Computed properties of Ti2SiGe (Pmn21)

This crystal was derived from TiSi (Pnma) by replacing 50% of the Si by Ge in an ordered pattern.

How was it computed?
The geometry is from r2SCAN (VASP, 500 eV cutoff) under symmetry constraints. Values from the machine-learned potential MACE-MPA-0 follow a separate relaxation.

Computing times, on virtual CPUs of a shared Intel Xeon server
Method | k-points | One run
r2SCAN (VASP) | 5×9×7 | not given
r2SCAN (GPAW) | 5×9×7 | 1.8 min on 8 CPUs
rSCAN (GPAW) | 5×9×7 | 4.2 min on 4 CPUs
MACE-MPA-0 | n/a | under 1 s on 1 CPU
One run is the wall time to compute the 8-atom cell from scratch, at fixed geometry with those k-points, plus any analysis of its bands, orbitals and charges, which differs between methods.

The density of states is a broadened average over interpolated bands, and can be 20% or more from the value at the Fermi level itself.

Where are the atoms?
data_Ti2SiGe
_symmetry_space_group_name_H-M 'Pmn21'
_symmetry_Int_Tables_number 31
_cell_length_a 3.677
_cell_length_b 6.611
_cell_length_c 5.054
_cell_angle_alpha 90
_cell_angle_beta 90
_cell_angle_gamma 90
loop_
_atom_site_label
_atom_site_fract_x
_atom_site_fract_y
_atom_site_fract_z
Ge1 0 0.2029 0.8495
Si1 0 0.7027 0.6527
Ti1 0 0.0775 0.3689
Ti2 0 0.5705 0.1289

What is known of its stability?
At 0 K, MACE-MPA-0 finds no imaginary vibration in a supercell of 64 atoms.

What does the calculation predict?
Method | Formation energy (eV/atom) | Volume per atom (Å³) | Bulk modulus (GPa) | Density of states at E_F (states/eV per atom)
r2SCAN | −0.704 | 15.35 | n/a | 0.28
MACE-MPA-0 | −0.663 | 15.37 | 146 | n/a

It has no band gap in r2SCAN, and the states at the Fermi level are mainly Ti d. Local-orbital BLYP in the program SIESTA disagrees on the formation energy, giving −0.471 eV/atom.